Relaxed structures: Hf2ZrS5Se

Biaxial strain was applied to Hf2ZrS5Se in the (0001) plane. Positive strain is tensile. The atoms and the rest of the lattice relaxed, so that the only stress is the imposed one.

Hf2ZrS5Se (P3m1), -1.5% biaxial strain in the (0001) plane, relaxed in r2SCAN+D3(BJ) (VASP):
{"group": "P3m1", "cell": {"a": 3.602, "c": 17.846}, "sites": [["Hf", "1b", "1/3", "2/3", 0.3325], ["Hf", "1b", "1/3", "2/3", 0.6604], ["S", "1a", 0, 0, 0.0856], ["S", "1a", 0, 0, 0.4133], ["S", "1c", "2/3", "1/3", 0.2518], ["S", "1c", "2/3", "1/3", 0.5809], ["S", "1c", "2/3", "1/3", 0.9206], ["Se", "1a", 0, 0, 0.7519], ["Zr", "1b", "1/3", "2/3", 0.0031]]}

Hf2ZrS5Se (P3m1), -1.5% biaxial strain in the (0001) plane, relaxed in PBE+D3(BJ) (GPAW):
{"group": "P3m1", "cell": {"a": 3.579, "c": 17.477}, "sites": [["Hf", "1b", "1/3", "2/3", 0.3321], ["Hf", "1b", "1/3", "2/3", 0.6608], ["S", "1a", 0, 0, 0.0877], ["S", "1a", 0, 0, 0.4163], ["S", "1c", "2/3", "1/3", 0.248], ["S", "1c", "2/3", "1/3", 0.5781], ["S", "1c", "2/3", "1/3", 0.9179], ["Se", "1a", 0, 0, 0.7562], ["Zr", "1b", "1/3", "2/3", 0.0029]]}

Hf2ZrS5Se (P3m1), -0.75% biaxial strain in the (0001) plane, relaxed in r2SCAN+D3(BJ) (VASP):
{"group": "P3m1", "cell": {"a": 3.63, "c": 17.79}, "sites": [["Hf", "1b", "1/3", "2/3", 0.3325], ["Hf", "1b", "1/3", "2/3", 0.6603], ["S", "1a", 0, 0, 0.0851], ["S", "1a", 0, 0, 0.4129], ["S", "1c", "2/3", "1/3", 0.2522], ["S", "1c", "2/3", "1/3", 0.5813], ["S", "1c", "2/3", "1/3", 0.921], ["Se", "1a", 0, 0, 0.7515], ["Zr", "1b", "1/3", "2/3", 0.0031]]}

Hf2ZrS5Se (P3m1), -0.75% biaxial strain in the (0001) plane, relaxed in PBE+D3(BJ) (GPAW):
{"group": "P3m1", "cell": {"a": 3.606, "c": 17.431}, "sites": [["Hf", "1b", "1/3", "2/3", 0.3321], ["Hf", "1b", "1/3", "2/3", 0.6608], ["S", "1a", 0, 0, 0.0872], ["S", "1a", 0, 0, 0.4158], ["S", "1c", "2/3", "1/3", 0.2485], ["S", "1c", "2/3", "1/3", 0.5786], ["S", "1c", "2/3", "1/3", 0.9184], ["Se", "1a", 0, 0, 0.7558], ["Zr", "1b", "1/3", "2/3", 0.0029]]}

Hf2ZrS5Se (P3m1), +0.75% biaxial strain in the (0001) plane, relaxed in r2SCAN+D3(BJ) (VASP):
{"group": "P3m1", "cell": {"a": 3.684, "c": 17.674}, "sites": [["Hf", "1b", "1/3", "2/3", 0.3325], ["Hf", "1b", "1/3", "2/3", 0.6602], ["S", "1a", 0, 0, 0.0843], ["S", "1a", 0, 0, 0.412], ["S", "1c", "2/3", "1/3", 0.2531], ["S", "1c", "2/3", "1/3", 0.5822], ["S", "1c", "2/3", "1/3", 0.9219], ["Se", "1a", 0, 0, 0.7508], ["Zr", "1b", "1/3", "2/3", 0.0031]]}

Hf2ZrS5Se (P3m1), +0.75% biaxial strain in the (0001) plane, relaxed in PBE+D3(BJ) (GPAW):
{"group": "P3m1", "cell": {"a": 3.661, "c": 17.329}, "sites": [["Hf", "1b", "1/3", "2/3", 0.3321], ["Hf", "1b", "1/3", "2/3", 0.6607], ["S", "1a", 0, 0, 0.0863], ["S", "1a", 0, 0, 0.4148], ["S", "1c", "2/3", "1/3", 0.2494], ["S", "1c", "2/3", "1/3", 0.5795], ["S", "1c", "2/3", "1/3", 0.9194], ["Se", "1a", 0, 0, 0.755], ["Zr", "1b", "1/3", "2/3", 0.0029]]}

Hf2ZrS5Se (P3m1), +1.5% biaxial strain in the (0001) plane, relaxed in r2SCAN+D3(BJ) (VASP):
{"group": "P3m1", "cell": {"a": 3.712, "c": 17.613}, "sites": [["Hf", "1b", "1/3", "2/3", 0.3325], ["Hf", "1b", "1/3", "2/3", 0.6602], ["S", "1a", 0, 0, 0.0838], ["S", "1a", 0, 0, 0.4115], ["S", "1c", "2/3", "1/3", 0.2535], ["S", "1c", "2/3", "1/3", 0.5826], ["S", "1c", "2/3", "1/3", 0.9224], ["Se", "1a", 0, 0, 0.7504], ["Zr", "1b", "1/3", "2/3", 0.0031]]}

Hf2ZrS5Se (P3m1), +1.5% biaxial strain in the (0001) plane, relaxed in PBE+D3(BJ) (GPAW):
{"group": "P3m1", "cell": {"a": 3.688, "c": 17.274}, "sites": [["Hf", "1b", "1/3", "2/3", 0.3321], ["Hf", "1b", "1/3", "2/3", 0.6606], ["S", "1a", 0, 0, 0.0858], ["S", "1a", 0, 0, 0.4143], ["S", "1c", "2/3", "1/3", 0.2499], ["S", "1c", "2/3", "1/3", 0.5799], ["S", "1c", "2/3", "1/3", 0.9199], ["Se", "1a", 0, 0, 0.7546], ["Zr", "1b", "1/3", "2/3", 0.0029]]}

Hf2ZrS5Se (P3m1), +1.5% biaxial strain in the (0001) plane, other dimensions held, relaxed in r2SCAN+D3(BJ) (VASP):
{"group": "P3m1", "cell": {"a": 3.712, "c": 17.732}, "sites": [["Hf", "1b", "1/3", "2/3", 0.3325], ["Hf", "1b", "1/3", "2/3", 0.6604], ["S", "1a", 0, 0, 0.0832], ["S", "1a", 0, 0, 0.411], ["S", "1c", "2/3", "1/3", 0.254], ["S", "1c", "2/3", "1/3", 0.5832], ["S", "1c", "2/3", "1/3", 0.9227], ["Se", "1a", 0, 0, 0.7501], ["Zr", "1b", "1/3", "2/3", 0.003]]}

Hf2ZrS5Se (P3m1), +1.5% biaxial strain in the (0001) plane, other dimensions held, relaxed in PBE+D3(BJ) (GPAW):
{"group": "P3m1", "cell": {"a": 3.688, "c": 17.382}, "sites": [["Hf", "1b", "1/3", "2/3", 0.3321], ["Hf", "1b", "1/3", "2/3", 0.6607], ["S", "1a", 0, 0, 0.0853], ["S", "1a", 0, 0, 0.4138], ["S", "1c", "2/3", "1/3", 0.2503], ["S", "1c", "2/3", "1/3", 0.5804], ["S", "1c", "2/3", "1/3", 0.9203], ["Se", "1a", 0, 0, 0.7542], ["Zr", "1b", "1/3", "2/3", 0.0029]]}
